Relaxed structures: RhNi3Se8

In RhNi3Se8, a fraction x of the Ni atoms was replaced by Mn. Every composition used one cell of 12 atoms with 3 of these sites, and the atoms and the lattice relaxed.

RhNi3Se8 (P-3m1), relaxed in r2SCAN+rVV10:
{"group": "P-3m1", "cell": {"a": 7.169, "c": 4.978}, "sites": [["Ni", "3e", 0, 0.5, 0], ["Rh", "1a", 0, 0, 0], ["Se", "2d", "1/3", "2/3", 0.7666], ["Se", "6i", 0.1704, 0.3408, 0.2508]]}

RhNi3Se8 (P-3m1), relaxed in rVV10:
{"group": "P-3m1", "cell": {"a": 7.324, "c": 5.022}, "sites": [["Ni", "3e", 0, 0.5, 0], ["Rh", "1a", 0, 0, 0], ["Se", "2d", "1/3", "2/3", 0.7647], ["Se", "6i", 0.17, 0.3399, 0.2541]]}

RhMnNi2Se8 (C2/m), spin-polarized, not the ground state, relaxed in rVV10:
{"group": "C2/m", "cell": {"a": 12.682, "b": 7.294, "c": 5.177, "beta": 90.81}, "sites": [["Mn", "2b", 0, 0.5, 0], ["Ni", "4e", 0.25, 0.25, 0], ["Rh", "2a", 0, 0, 0], ["Se", "4i", 0.1712, 0.5, 0.2391], ["Se", "4i", 0.1723, 0, 0.2414], ["Se", "8j", 0.0836, 0.2519, 0.7401]]}

RhMn2NiSe8 (C2/m), spin-polarized, not the ground state, relaxed in rVV10:
{"group": "C2/m", "cell": {"a": 12.569, "b": 7.284, "c": 5.36, "beta": 90.07}, "sites": [["Mn", "4e", 0.25, 0.25, 0], ["Ni", "2b", 0, 0.5, 0], ["Rh", "2a", 0, 0, 0], ["Se", "4i", 0.1647, 0.5, 0.245], ["Se", "4i", 0.1684, 0, 0.2614], ["Se", "8j", 0.083, 0.2559, 0.7524]]}

RhMn3Se8 (P-3m1), spin-polarized, relaxed in rVV10:
{"group": "P-3m1", "cell": {"a": 7.241, "c": 5.524}, "sites": [["Mn", "3e", 0, 0.5, 0], ["Rh", "1a", 0, 0, 0], ["Se", "2d", "1/3", "2/3", 0.7498], ["Se", "6i", 0.1686, 0.3372, 0.2521]]}
